Relaxed structures: PbTiO2S

In PbTiO2S, every Ti atom was replaced by Sn or Hf. Each began in the structure of PbTiO2S, and the atoms and the lattice relaxed within its symmetry.

PbSnO2S (Amm2), unstable to distortion according to a learned potential, relaxed in PBE (VASP):
{"group": "Amm2", "cell": {"a": 5.128, "b": 5.866, "c": 5.863}, "sites": [["O", "4e", 0.5, 0.2316, 0.7991], ["Pb", "2a", 0, 0, 0.9796], ["S", "2a", 0, 0, 0.5017], ["Sn", "2b", 0.5, 0, 0.5276]]}
